Crystal record: SbBN2 (P3m1)

This crystal was built from InBN2 (P3m1; itself made from BN by substitution) by replacing In by Sb.

Quantum ESPRESSO relaxed the cell in PBEsol, with GBRV 1.5 ultrasoft PBEsol pseudopotentials, cutoffs of 50 Ry for the orbitals and 400 Ry for the density, and Gaussian smearing of 0.1 eV. A copy was also relaxed with the machine-learned potential PET-OMAD-S.

Computing times, on virtual CPUs of a shared server
Method | k-points | One run
PBEsol (Quantum ESPRESSO) | 13×13×7 | 2.8 min on 1 CPU
LAK (VASP) | 13×13×7 | not given
PET-OMAD-S | n/a | under 1 s on 1 CPU
One run is the wall time to compute the 4-atom cell from scratch, at fixed geometry with those k-points, plus any analysis of its bands, orbitals and charges, which differs between methods.

A machine-learned potential finds that this structure, once disturbed, distorts and gains at least 362 meV per atom. The density of states is a broadened average over interpolated bands, and can be 20% or more from the value at the Fermi level itself. The Fermi velocity is from interpolated bands, which at times puts it 10 to 20% too low.

The crystal is trigonal, P3m1 (No. 156), with a = 2.886 Å, c = 5.899 Å. Its sites are B 1a (0, 0, 0.484); N 1b (1/3, 2/3, 0.549), 1a (0, 0, 0.222); Sb 1b (1/3, 2/3, 0.995).

Property | Method and value
Formation energy (eV/atom) | PBEsol gives 0.255, PET-OMAD-S gives 0.279
Volume per atom (Å³) | PBEsol gives 10.64, PET-OMAD-S gives 10.61
Density of states at E_F (states/eV per atom) | PBEsol gives 0.23
Mean Fermi velocity (10⁵ m/s) | PBEsol gives 4.5

It has no band gap in PBEsol, and the states at the Fermi level are mainly N p.

At 0 K, PET-OMAD-S finds it unstable against strain. In PBEsol it is unstable against its elements.